Relaxed structures: GeAsSe

A uniaxial stress strained GeAsSe along [010]. Positive strain is tensile. The atoms and the rest of the lattice relaxed, so that the only stress is the imposed one.

GeAsSe (Pnna), +0.75% uniaxial strain along [010], relaxed in r2SCAN+D3(BJ):
{"group": "Pnna", "cell": {"a": 5.061, "b": 10.26, "c": 11.905}, "sites": [["As", "8e", 0.0792, 0.5853, 0.8683], ["Ge", "4c", 0.25, 0, 0.2339], ["Ge", "4d", 0.2045, 0.25, 0.75], ["Se", "8e", 0.0721, 0.6562, 0.3898]]}

GeAsSe (Pnna), +0.75% uniaxial strain along [010], relaxed in rVV10:
{"group": "Pnna", "cell": {"a": 5.185, "b": 10.525, "c": 11.76}, "sites": [["As", "8e", 0.0794, 0.5853, 0.8727], ["Ge", "4c", 0.25, 0, 0.2329], ["Ge", "4d", 0.2034, 0.25, 0.75], ["Se", "8e", 0.0758, 0.6575, 0.395]]}

GeAsSe (Pnna), +1.5% uniaxial strain along [010], relaxed in r2SCAN+D3(BJ):
{"group": "Pnna", "cell": {"a": 5.042, "b": 10.336, "c": 11.899}, "sites": [["As", "8e", 0.0797, 0.5853, 0.8682], ["Ge", "4c", 0.25, 0, 0.2336], ["Ge", "4d", 0.2039, 0.25, 0.75], ["Se", "8e", 0.073, 0.656, 0.3898]]}

GeAsSe (Pnna), +1.5% uniaxial strain along [010], relaxed in rVV10:
{"group": "Pnna", "cell": {"a": 5.166, "b": 10.603, "c": 11.749}, "sites": [["As", "8e", 0.0798, 0.5851, 0.8726], ["Ge", "4c", 0.25, 0, 0.2325], ["Ge", "4d", 0.203, 0.25, 0.75], ["Se", "8e", 0.0767, 0.6573, 0.395]]}

GeAsSe (Pnna), +2.25% uniaxial strain along [010], relaxed in r2SCAN+D3(BJ):
{"group": "Pnna", "cell": {"a": 5.023, "b": 10.413, "c": 11.895}, "sites": [["As", "8e", 0.0801, 0.5852, 0.868], ["Ge", "4c", 0.25, 0, 0.2333], ["Ge", "4d", 0.2035, 0.25, 0.75], ["Se", "8e", 0.0738, 0.6558, 0.3898]]}

GeAsSe (Pnna), +2.25% uniaxial strain along [010], relaxed in rVV10:
{"group": "Pnna", "cell": {"a": 5.147, "b": 10.682, "c": 11.742}, "sites": [["As", "8e", 0.0803, 0.585, 0.8725], ["Ge", "4c", 0.25, 0, 0.2322], ["Ge", "4d", 0.2025, 0.25, 0.75], ["Se", "8e", 0.0776, 0.6571, 0.395]]}

GeAsSe (Pnna), +2.25% uniaxial strain along [010], other dimensions held, relaxed in r2SCAN+D3(BJ):
{"group": "Pnna", "cell": {"a": 5.081, "b": 10.413, "c": 11.909}, "sites": [["As", "8e", 0.0812, 0.5848, 0.8672], ["Ge", "4c", 0.25, 0, 0.2334], ["Ge", "4d", 0.2023, 0.25, 0.75], ["Se", "8e", 0.074, 0.6561, 0.3894]]}

GeAsSe (Pnna), +2.25% uniaxial strain along [010], other dimensions held, relaxed in rVV10:
{"group": "Pnna", "cell": {"a": 5.204, "b": 10.682, "c": 11.771}, "sites": [["As", "8e", 0.0813, 0.5847, 0.8717], ["Ge", "4c", 0.25, 0, 0.2325], ["Ge", "4d", 0.2014, 0.25, 0.75], ["Se", "8e", 0.0778, 0.6573, 0.3944]]}
